Monoclinic Lu2Nb2SiO9 from first principles

This crystal was derived from La2Ti2SiO9 (C2/m) by replacing Ti by Nb, then replacing La by Lu.

Method
PBEsol: plane-wave DFT (VASP), gave the structure
HSE06: hybrid DFT (VASP), at the PBEsol geometry
SevenNet-0: machine-learned potential, relaxed for itself
r2SCAN: meta-GGA DFT (VASP), at the PBEsol geometry

Computing times, on virtual CPUs of a shared Intel Xeon server
Method | k-points | One run
PBEsol (VASP) | 6×6×4 | 7 min on 16 CPUs
r2SCAN (VASP) | 6×6×4 | 19 min on 16 CPUs
r2SCAN-L (VASP) | 6×6×4 | 8.1 min on 16 CPUs
HSE06 (VASP) | 3×3×2 | 2.1 h on 16 CPUs
SevenNet-0 | n/a | under 1 s on 1 CPU
One run is the wall time to compute the 28-atom cell from scratch, at fixed geometry with those k-points, plus any analysis of its bands, orbitals and charges, which differs between methods.

A machine-learned potential finds that this structure, once disturbed, distorts and gains at least 12 meV per atom.

Properties
Property | PBEsol | HSE06 | SevenNet-0 | r2SCAN
Band gap (eV) | 0.13 | 0.91 | n/a | 0.27
Formation energy (eV/atom) | −2.989 | n/a | −2.928 | n/a
Volume per atom (Å³) | 11.83 | n/a | 12.40 | n/a

Stability
At 0 K, SevenNet-0 finds it unstable, with imaginary vibration at the zone centre (down to 94i cm⁻¹).

Structure
data_Lu2Nb2SiO9
_symmetry_space_group_name_H-M 'C2/m'
_symmetry_Int_Tables_number 12
_cell_length_a 16.649
_cell_length_b 5.545
_cell_length_c 7.997
_cell_angle_alpha 90
_cell_angle_beta 116.21
_cell_angle_gamma 90
loop_
_atom_site_label
_atom_site_fract_x
_atom_site_fract_y
_atom_site_fract_z
O1 0 0.2517 0.5
O2 0.0421 0 0.8473
O3 0.2195 0 0.5736
O4 0.3637 0 0.5054
O5 0.469 0 0.1535
O6 0.1316 0.2518 0.2085
O7 0.319 0.2356 0.1669
Si1 0.3249 0 0.6603
Nb1 0 0.2261 0
Nb2 0.4051 0 0.3021
Lu1 0.0827 0 0.4217
Lu2 0.1938 0 0.0492

Si has 4 O at 1.58 to 1.69 Å.